Mg2AlIn3S8 (R-3m)

Mg2AlIn3S8 was modelled from MgIn2S4 (Fd-3m) by replacing 25% of the In by Al in an ordered pattern.

Structure relaxed by PBE in a DFT program. Also run on that structure: the hybrid HSE06. Relaxed separately: the machine-learned potential PET-OMAD-S.

The formation energy's elemental references include the S8 molecule.

Property | Method and value
Band gap (eV) | PBE gives 1.66, HSE06 gives 2.57
Formation energy (eV/atom) | PBE gives −0.905, PET-OMAD-S gives −0.938
Volume per atom (Å³) | PBE gives 22.07, PET-OMAD-S gives 21.32
Mean static permittivity | PBE gives 12.4
Bulk modulus (GPa) | PBE gives 67, PET-OMAD-S gives 70
Harmonic-mean electron mass (m_e) | PBE gives 0.391

In PBE the gap is direct; the valence edge is mainly S p; the conduction edge is mainly In s and S p.

At 0 K, PBE finds no imaginary vibration at the zone centre. Its PBE energy of mixing from MgIn2S4 and MgAl2S4 in the Fd-3m structure is +14 meV/atom.

The crystal is trigonal (R-3m). Its primitive cell in POSCAR format:
Mg2AlIn3S8
1.0
-0.03 5.3511 5.3511
5.3511 -0.03 5.3511
5.3511 5.3511 -0.03
Mg S Al In
2 8 1 3
Direct
0.5002 0.5002 0.5002
0.7498 0.7498 0.7498
0.3486 0.8934 0.8934
0.3677 0.3677 0.3677
0.9014 0.3566 0.3566
0.8934 0.8934 0.3486
0.8823 0.8823 0.8823
0.3566 0.9014 0.3566
0.3566 0.3566 0.9014
0.8934 0.3486 0.8934
0.125 0.125 0.125
0.125 0.125 0.625
0.125 0.625 0.125
0.625 0.125 0.125

Computing times, on virtual CPUs of a shared Intel Xeon (Granite Rapids) server
Method | k-points | One run
PBE | 4×4×4 | 47 s on 1 CPU
HSE06 | 2×2×2 | 97 s on 1 CPU
PET-OMAD-S | n/a | under 1 s on 1 CPU
One run is the wall time to compute the 14-atom cell from scratch, at fixed geometry with those k-points, plus any analysis of its bands, orbitals and charges, which differs between methods.